Computed properties of Ta6InAl (Pm-3)

Ta6InAl was built from Ta6InSn (Pm-3; itself made from Nb3Sn by substitution) by replacing Sn by Al.

We optimised the atoms and lattice with plane-wave PBE in VASP, keeping the symmetry. For comparison we relaxed it with the machine-learned potential SevenNet-l3i5.

Computing times, on virtual CPUs of a shared server
Method | k-points | One run
PBE (VASP) | 7×7×7 | 75 s on 1 CPU
SevenNet-l3i5 | n/a | under 1 s on 1 CPU
One run is the wall time to compute the 8-atom cell from scratch, at fixed geometry with those k-points, plus any analysis of its bands, orbitals and charges, which differs between methods.

The density of states is a broadened average over interpolated bands, and can be 20% or more from the value at the Fermi level itself.

The crystal is cubic (Pm-3). Its primitive cell in fractional coordinates:
a, b, c = 5.268, 5.268, 5.268 Å; α, β, γ = 90°, 90°, 90°
In 0.5 0.5 0.5
Al 0 0 0
Ta 0.7538 0.5 0
Ta 0.2462 0.5 0
Ta 0 0.2462 0.5
Ta 0 0.7538 0.5
Ta 0.5 0 0.7538
Ta 0.5 0 0.2462

At 0 K, SevenNet-l3i5 finds no imaginary vibration in a supercell of 64 atoms. In PBE it is unstable against its elements.

Formation energy (eV/atom): PBE gives 0.024, SevenNet-l3i5 gives −0.012
Volume per atom (Å³): PBE gives 18.27, SevenNet-l3i5 gives 18.24
Bulk modulus (GPa): SevenNet-l3i5 gives 163
Density of states at E_F (states/eV per atom): PBE gives 1.48

It has no band gap in PBE, and the states at the Fermi level are mainly Ta d.